Relaxed structures: NiTiO3

In NiTiO3, one O atom in 24 was replaced by N, F or As. All runs used one cell of 40 atoms, in which the atoms and the lattice relaxed.

NiTiO3 (R3c), spin-polarized, not the ground state, relaxed in HSE06:
{"group": "R3c", "cell": {"a": 5.017, "c": 13.786}, "sites": [["Ni", "6a", 0, 0, 0.0002], ["O", "18b", 0.0382, 0.345, 0.2683], ["Ti", "6a", 0, 0, 0.2079]]}

N substituting for O in NiTiO3 (R3c), 1 in 24, spin-polarized, not the ground state, relaxed in r2SCAN:
40
Lattice="0.0067 -5.7562 -4.5927 -5.0041 2.8933 -4.6044 5.005 2.8861 -4.6098" pbc="T T T"
O 0.713 -1.503 -10.624
O -1.662 0.166 -10.622
O 0.958 1.381 -10.573
Ti -0.022 -0.022 -9.771
Ni -0.004 -2.817 -9.184
O -3.176 -2.92 -8.307
O 1.815 -2.934 -8.32
O 4.154 -1.294 -8.3
N -0.771 -1.242 -8.255
O -3.472 -0.068 -8.308
O 1.564 -0.059 -8.286
O -0.704 1.397 -8.296
O 1.659 3.048 -8.318
O -0.953 4.237 -8.319
Ti 2.518 -1.436 -7.467
Ti 0.011 2.901 -7.475
Ti -2.497 -1.414 -7.44
Ni -0.004 -0.016 -6.991
Ni -4.994 0.01 -6.906
O 0.695 -4.371 -5.998
O -1.653 -2.739 -5.966
O 0.944 -1.508 -6.013
O 3.203 -0.054 -5.999
O -1.768 -0.041 -6.02
O 0.815 1.548 -6.023
O -4.135 1.604 -6.004
O -1.545 2.824 -5.994
O 3.448 2.785 -6.013
Ti 0.007 -2.866 -5.154
Ti 2.482 1.44 -5.18
Ti -2.492 1.467 -5.163
Ni -2.5 -1.426 -4.617
Ni 2.498 -1.441 -4.618
O -0.698 -1.49 -3.692
O 1.646 0.148 -3.706
O -0.943 1.372 -3.7
Ti -0.002 0.01 -2.863
Ni -2.492 1.448 -2.323
Ni 2.493 1.438 -2.332
Ni 0.004 -0.006 -0.019

N substituting for O in NiTiO3 (R3c), 1 in 24, spin-polarized, not the ground state, relaxed in PBEsol:
40
Lattice="0.0056 -5.7082 -4.5901 -4.9547 2.8619 -4.5938 4.959 2.858 -4.601" pbc="T T T"
O 0.73 -1.5 -10.613
O -1.655 0.14 -10.606
O 0.941 1.374 -10.559
Ti -0.018 -0.042 -9.73
Ni -0.008 -2.788 -9.188
O -3.167 -2.901 -8.296
O 1.779 -2.913 -8.31
O 4.13 -1.304 -8.291
O -3.425 -0.062 -8.293
O 1.567 -0.044 -8.288
O -0.719 1.373 -8.288
O 1.656 3.001 -8.303
O -0.936 4.208 -8.306
N -0.747 -1.27 -8.248
Ti -2.46 -1.414 -7.404
Ti 2.496 -1.421 -7.433
Ti 0.007 2.859 -7.439
Ni -0.006 -0.028 -6.994
O 0.709 -4.339 -5.992
O -1.645 -2.732 -5.962
O 0.935 -1.489 -6.006
O 3.191 -0.055 -5.994
O -1.741 -0.049 -6.004
O 0.792 1.526 -6.009
O -4.108 1.568 -5.996
O -1.538 2.81 -5.991
O 3.409 2.775 -6.002
Ti 0.014 -2.846 -5.117
Ti -2.469 1.45 -5.125
Ti 2.453 1.424 -5.146
Ni -2.477 -1.412 -4.633
Ni 2.474 -1.431 -4.633
O -0.708 -1.479 -3.69
O 1.64 0.13 -3.703
O -0.926 1.383 -3.692
Ti -0.003 0.007 -2.83
Ni 0.011 -2.86 -2.317
Ni -2.465 1.433 -2.336
Ni 2.469 1.426 -2.348
Ni 0.003 -0.008 -0.037

F substituting for O in NiTiO3 (R3c), 1 in 24, spin-polarized, not the ground state, relaxed in r2SCAN:
40
Lattice="0.0127 -5.7815 -4.6031 -4.994 2.9008 -4.6018 5.041 2.9132 -4.645" pbc="T T T"
O 0.964 1.409 -10.667
O 0.73 -1.483 -10.624
O -1.608 0.171 -10.618
Ti 0.081 0.063 -9.8
Ni 2.554 1.453 -9.223
F -0.833 -1.341 -8.367
O 4.182 -1.268 -8.352
O -3.156 -2.966 -8.317
O 1.85 -2.936 -8.334
O -3.451 -0.054 -8.333
O 1.546 -0.096 -8.33
O -0.654 1.371 -8.321
O 1.686 3.051 -8.347
O -0.904 4.266 -8.341
Ti 2.556 -1.439 -7.492
Ti 0.051 2.908 -7.506
Ti -2.627 -1.414 -7.35
Ni 0.034 0.059 -6.856
O 0.724 -4.384 -6.019
O -1.641 -2.734 -6.002
O 0.962 -1.521 -6.037
O -1.784 -0.044 -6.007
O 3.231 -0.038 -6.044
O -4.131 1.613 -6.02
O 0.923 1.623 -6.045
O -1.509 2.805 -6.034
O 3.499 2.825 -6.049
Ti 0.029 -2.877 -5.185
Ti -2.488 1.488 -5.165
Ti 2.587 1.473 -5.192
Ni 0.064 2.832 -4.698
Ni 2.518 -1.439 -4.64
Ni -4.976 2.901 -4.621
O -0.683 -1.479 -3.715
O 1.673 0.163 -3.73
O -0.924 1.363 -3.72
Ti 0.039 0.022 -2.88
Ni -0.019 -2.847 -2.352
Ni -2.499 1.447 -2.318
Ni 2.53 1.457 -2.335

F substituting for O in NiTiO3 (R3c), 1 in 24, spin-polarized, not the ground state, relaxed in PBEsol:
40
Lattice="-0.001 -5.7379 -4.6106 -4.9491 2.8623 -4.6032 4.9831 2.8831 -4.6273" pbc="T T T"
O 0.716 -1.475 -10.603
O -1.611 0.123 -10.611
O 0.929 1.4 -10.645
Ti 0.042 0.04 -9.759
Ni 2.509 1.43 -9.234
F -0.897 -1.365 -8.353
O -3.177 -2.917 -8.308
O 1.794 -2.922 -8.322
O 4.131 -1.272 -8.348
O -3.393 -0.075 -8.336
O 1.516 -0.1 -8.325
O -0.672 1.351 -8.323
O 1.675 3.01 -8.342
O -0.885 4.233 -8.322
Ti 2.498 -1.433 -7.456
Ti 0.042 2.857 -7.457
Ti -2.65 -1.437 -7.344
Ni 0.055 0.065 -6.866
O 0.716 -4.346 -6.026
O -1.653 -2.725 -6.034
O 0.933 -1.501 -6.03
O -1.749 -0.065 -6.05
O 3.2 -0.049 -6.037
O -4.097 1.567 -6.013
O 0.922 1.604 -6.046
O -1.514 2.774 -6.026
O 3.452 2.812 -6.039
Ti -0.005 -2.856 -5.166
Ti -2.445 1.415 -5.154
Ti 2.559 1.452 -5.14
Ni 2.491 -1.43 -4.66
Ni 0.064 2.79 -4.709
O -0.695 -1.476 -3.724
O 1.665 0.137 -3.726
O -0.92 1.348 -3.73
Ti 0.034 0.011 -2.846
Ni -0.026 -2.831 -2.368
Ni -2.48 1.426 -2.339
Ni 2.503 1.435 -2.347
Ni 0.005 0.01 -0.048

As substituting for O in NiTiO3 (R3c), 1 in 24, spin-polarized, not the ground state, relaxed in r2SCAN:
40
Lattice="0.0558 -5.8419 -4.689 -5.0007 2.8853 -4.5845 5.165 2.9158 -4.744" pbc="T T T"
O 0.914 -1.542 -10.879
O -1.512 0.12 -10.775
O 1.069 1.49 -10.629
Ti 0.182 -0.089 -10.031
Ni 2.689 1.458 -9.333
O 2.065 -3.013 -8.504
O 4.355 -1.315 -8.476
O 1.828 3.07 -8.461
O -3.19 -2.991 -8.368
O -3.501 -0.053 -8.379
O 1.718 -0.117 -8.441
O -0.564 1.371 -8.377
O -0.804 4.23 -8.427
As -0.717 -1.533 -8.291
Ti 2.717 -1.48 -7.652
Ti 0.189 2.863 -7.62
Ti -2.893 -1.472 -7.385
Ni 5.121 0.096 -7.093
Ni 0.187 0.024 -6.977
Ni -2.398 4.326 -6.995
O 1.077 1.606 -6.167
O 3.631 2.813 -6.165
O 0.769 -4.402 -6.143
O 1.053 -1.537 -6.08
O -1.774 -0.069 -6.065
O 3.343 -0.077 -6.142
O -1.435 2.762 -6.07
O -4.112 1.629 -6.021
O -1.684 -2.824 -5.942
Ti 0.045 -2.905 -5.291
Ti 2.73 1.463 -5.298
Ti -2.405 1.422 -5.228
Ni 0.225 2.722 -4.773
Ni 2.619 -1.469 -4.732
O 1.74 0.141 -3.79
O -0.914 1.297 -3.782
O -0.667 -1.486 -3.744
Ti 0.113 -0.002 -2.927
Ni -2.482 1.443 -2.337
Ni -0.011 0.009 -0.056

As substituting for O in NiTiO3 (R3c), 1 in 24, spin-polarized, not the ground state, relaxed in PBEsol:
40
Lattice="0.0639 -5.7389 -4.6338 -4.8793 2.8645 -4.5579 5.1717 2.9619 -4.8183" pbc="T T T"
O 1.048 -1.341 -10.929
O -1.383 0.193 -10.741
O 1.126 1.638 -10.642
Ti 0.359 0.036 -10.011
Ni 2.768 1.541 -9.377
O 2.023 -2.893 -8.475
O 4.373 -1.215 -8.525
O 1.777 -0.015 -8.484
O 1.907 3.086 -8.491
As -0.676 -1.439 -8.352
O -3.29 -0.016 -8.361
O -0.492 1.415 -8.379
O -0.693 4.271 -8.434
O -3.08 -2.913 -8.333
Ti 2.782 -1.352 -7.618
Ti 0.302 2.896 -7.591
Ti -2.814 -1.426 -7.272
Ni 0.213 0.089 -7.011
O 3.345 -0.01 -6.184
O 1.091 1.652 -6.151
O 3.638 2.869 -6.212
O 0.811 -4.308 -6.099
O 1.038 -1.465 -6.133
O -1.675 -0.04 -6.063
O -1.331 2.797 -6.059
O -1.62 -2.722 -5.973
O -3.996 1.621 -5.977
Ti 2.775 1.543 -5.294
Ti 0.096 -2.798 -5.235
Ti -2.272 1.459 -5.181
Ni 2.62 -1.408 -4.779
Ni 0.266 2.676 -4.718
O 1.771 0.147 -3.81
O -0.622 -1.463 -3.741
O -0.885 1.295 -3.727
Ti 0.197 0.021 -2.874
Ni 2.599 1.467 -2.455
Ni -2.418 1.424 -2.357
Ni -0.035 -2.766 -2.349
Ni -0.02 0.001 -0.062

As substituting for O in NiTiO3 (R3c), 1 in 24, spin-polarized, not the ground state, relaxed in HSE06:
40
Lattice="0.0673 -5.8577 -4.6798 -4.9979 2.8927 -4.5627 5.204 2.9343 -4.7601" pbc="T T T"
O 0.931 -1.518 -10.879
O -1.463 0.144 -10.757
O 1.132 1.485 -10.639
Ti 0.23 -0.073 -10.027
Ni -2.354 1.421 -9.293
Ni 2.74 1.474 -9.318
O 2.132 -3.018 -8.501
O 4.376 -1.298 -8.479
O 1.847 3.1 -8.459
O -3.489 -0.082 -8.355
O 1.748 -0.138 -8.449
O -0.513 1.412 -8.372
O -0.784 4.229 -8.425
O -3.161 -2.976 -8.332
As -0.695 -1.533 -8.311
Ti 2.757 -1.483 -7.667
Ti 0.231 2.889 -7.621
Ti -2.854 -1.467 -7.356
Ni 5.157 0.107 -7.092
Ni 0.219 0.044 -6.963
Ni -2.373 4.342 -6.97
O 3.352 -0.065 -6.151
O 1.119 1.636 -6.166
O 3.668 2.807 -6.169
O 0.764 -4.408 -6.134
O 1.063 -1.565 -6.086
O -1.785 -0.049 -6.044
O -4.095 1.652 -6.002
O -1.424 2.755 -6.05
O -1.648 -2.802 -5.938
Ti 0.069 -2.91 -5.291
Ti 2.777 1.477 -5.31
Ti -2.389 1.434 -5.217
Ni 0.257 2.691 -4.746
O 1.734 0.154 -3.788
O -0.923 1.265 -3.768
O -0.634 -1.489 -3.734
Ti 0.13 -0.007 -2.928
Ni -2.481 1.453 -2.318
Ni -0.007 0.01 -0.045
